Relaxed structures: VSnS2Se2

In VSnS2Se2, every Sn atom was replaced by Zr, Mo or Hf. Each began in the structure of VSnS2Se2, and the atoms and the lattice relaxed within its symmetry.

VSnS2Se2 (C2/m), spin-polarized, relaxed in r2SCAN+rVV10 (VASP):
{"group": "C2/m", "cell": {"a": 13.283, "b": 3.547, "c": 6.379, "beta": 118.05}, "sites": [["S", "4i", 0.117, 0, 0.4263], ["Se", "4i", 0.1313, 0.5, 0.9775], ["Sn", "2d", 0, 0.5, 0.5], ["V", "2a", 0, 0, 0]]}

VZrS2Se2 (C2/m), spin-polarized, relaxed in r2SCAN+rVV10 (VASP):
{"group": "C2/m", "cell": {"a": 13.339, "b": 3.55, "c": 6.15, "beta": 116.97}, "sites": [["S", "4i", 0.1202, 0, 0.4374], ["Se", "4i", 0.1311, 0.5, 0.9817], ["V", "2a", 0, 0, 0], ["Zr", "2d", 0, 0.5, 0.5]]}

VHfS2Se2 (C2/m), spin-polarized, relaxed in r2SCAN+rVV10 (VASP):
{"group": "C2/m", "cell": {"a": 13.363, "b": 3.519, "c": 6.122, "beta": 116.87}, "sites": [["Hf", "2d", 0, 0.5, 0.5], ["S", "4i", 0.1191, 0, 0.4398], ["Se", "4i", 0.1307, 0.5, 0.9785], ["V", "2a", 0, 0, 0]]}
